CaCd2ZnO4 (P1)

This crystal was built from MgCd2ZnO4 (Pm; itself made from ZnO by substitution) by replacing Mg by Ca, then rearranging the Zn and Cd atoms into a pattern of space group P1.

The geometry is from PBE (VASP, 520 eV cutoff). Single-point runs followed with the hybrid HSE06@PBE (GPAW). Values from the machine-learned potential MACE-MPA-0 follow a separate relaxation.

Computing times, on virtual CPUs of a shared server
Method | k-points | One run
PBE (VASP) | 5×5×5 | not given
mBJ (VASP) | 5×5×5 | not given
HSE06@PBE (GPAW) | 3×3×3 | 9.5 min on 8 CPUs
MACE-MPA-0 | n/a | under 1 s on 1 CPU
One run is the wall time to compute the 16-atom cell from scratch, at fixed geometry with those k-points, plus any analysis of its bands, orbitals and charges, which differs between methods.

Triclinic, P1 (No. 1), with a = 6.720 Å, b = 6.742 Å, c = 7.182 Å, α = 105.8°, β = 105.7°, γ = 114.7°
O (0.731, 0.643, 0.842), (0.202, 0.077, 0.818), (0.666, 0.025, 0.678), (0.138, 0.519, 0.663), (0.206, 0.073, 0.321), (0.716, 0.650, 0.341), (0.669, 0.028, 0.171), (0.135, 0.517, 0.166)
Ca (0.437, 0.897, 0.331), (0.905, 0.432, 0.332)
Zn (0.840, 0.847, 0.169), (0.837, 0.843, 0.673)
Cd (0.321, 0.316, 0.162), (0.914, 0.426, 0.835), (0.429, 0.905, 0.835), (0.333, 0.323, 0.664)

At 0 K, MACE-MPA-0 finds no imaginary vibration in a supercell of 64 atoms. In PBE another ordering, of space group Cm, lies 11 meV/atom lower.

Property | PBE | HSE06@PBE | MACE-MPA-0
Band gap (eV) | 0.74 | 2.06 | n/a
Formation energy (eV/atom) | −1.555 | n/a | −1.686
Volume per atom (Å³) | 15.97 | n/a | 15.94
Bulk modulus (GPa) | n/a | n/a | 85

In PBE the gap is direct in this ordered cell; the valence edge is mainly O p; the conduction edge is mainly Cd s and O s.